Relaxed structures: Pd2CoAu

In Pd2CoAu, every Co atom was replaced by Fe, Cu or Pt. Each began in the structure of Pd2CoAu, and the atoms and the lattice relaxed within its symmetry.

Pd2CoAu (P4/mmm), spin-polarized, relaxed in optB86b-vdW (VASP):
{"group": "P4/mmm", "cell": {"a": 2.768, "c": 7.608}, "sites": [["Au", "1b", 0, 0, 0.5], ["Co", "1a", 0, 0, 0], ["Pd", "2h", 0.5, 0.5, 0.223]]}

Pd2CoAu (P4/mmm), spin-polarized, relaxed in r2SCAN (VASP):
{"group": "P4/mmm", "cell": {"a": 2.752, "c": 7.794}, "sites": [["Au", "1b", 0, 0, 0.5], ["Co", "1a", 0, 0, 0], ["Pd", "2h", 0.5, 0.5, 0.2245]]}

Pd2CoAu (P4/mmm), spin-polarized, relaxed in HSE06 (our DFT code):
{"group": "P4/mmm", "cell": {"a": 2.854, "c": 7.38}, "sites": [["Au", "1b", 0, 0, 0.5], ["Co", "1a", 0, 0, 0], ["Pd", "2h", 0.5, 0.5, 0.225]]}

Pd2FeAu (P4/mmm), spin-polarized, relaxed in PBEsol (our DFT code):
{"group": "P4/mmm", "cell": {"a": 2.759, "c": 7.619}, "sites": [["Au", "1b", 0, 0, 0.5], ["Fe", "1a", 0, 0, 0], ["Pd", "2h", 0.5, 0.5, 0.2261]]}

Pd2FeAu (P4/mmm), spin-polarized, relaxed in HSE06 (our DFT code) (doubtful: it relaxed to a cell whose proportions differ from the given one's by over 8%):
{"group": "P4/mmm", "cell": {"a": 2.927, "c": 7.122}, "sites": [["Au", "1b", 0, 0, 0.5], ["Fe", "1a", 0, 0, 0], ["Pd", "2h", 0.5, 0.5, 0.2219]]}

Pd2CuAu (P4/mmm), relaxed in PBEsol (our DFT code):
{"group": "P4/mmm", "cell": {"a": 2.791, "c": 7.366}, "sites": [["Au", "1b", 0, 0, 0.5], ["Cu", "1a", 0, 0, 0], ["Pd", "2h", 0.5, 0.5, 0.226]]}

Pd2CuAu (P4/mmm), relaxed in r2SCAN (VASP):
{"group": "P4/mmm", "cell": {"a": 2.825, "c": 7.392}, "sites": [["Au", "1b", 0, 0, 0.5], ["Cu", "1a", 0, 0, 0], ["Pd", "2h", 0.5, 0.5, 0.2244]]}

Pd2CuAu (P4/mmm), relaxed in HSE06 (our DFT code) (doubtful: it relaxed to a cell whose proportions differ from the given one's by over 8%):
{"group": "P4/mmm", "cell": {"a": 3.001, "c": 6.625}, "sites": [["Au", "1b", 0, 0, 0.5], ["Cu", "1a", 0, 0, 0], ["Pd", "2h", 0.5, 0.5, 0.225]]}

Pd2PtAu (P4/mmm), relaxed in PBEsol (our DFT code):
{"group": "P4/mmm", "cell": {"a": 2.783, "c": 7.869}, "sites": [["Au", "1b", 0, 0, 0.5], ["Pd", "2h", 0.5, 0.5, 0.2436], ["Pt", "1a", 0, 0, 0]]}

Pd2PtAu (P4/mmm), relaxed in optB86b-vdW (VASP):
{"group": "P4/mmm", "cell": {"a": 2.805, "c": 7.942}, "sites": [["Au", "1b", 0, 0, 0.5], ["Pd", "2h", 0.5, 0.5, 0.2436], ["Pt", "1a", 0, 0, 0]]}

Pd2PtAu (P4/mmm), held on the lattice of Pd2CoAu, relaxed in PBEsol (our DFT code):
{"group": "P4/mmm", "cell": {"a": 2.745, "c": 7.566}, "sites": [["Au", "1b", 0, 0, 0.5], ["Pd", "2h", 0.5, 0.5, 0.2451], ["Pt", "1a", 0, 0, 0]]}

Pd2PtAu (P4/mmm), held on the lattice of Pd2CoAu, relaxed in r2SCAN (VASP):
{"group": "P4/mmm", "cell": {"a": 2.752, "c": 7.793}, "sites": [["Au", "1b", 0, 0, 0.5], ["Pd", "2h", 0.5, 0.5, 0.2447], ["Pt", "1a", 0, 0, 0]]}

Pd2PtAu (P4/mmm), held on the lattice of Pd2CoAu, relaxed in HSE06 (our DFT code):
{"group": "P4/mmm", "cell": {"a": 2.864, "c": 7.428}, "sites": [["Au", "1b", 0, 0, 0.5], ["Pd", "2h", 0.5, 0.5, 0.2428], ["Pt", "1a", 0, 0, 0]]}
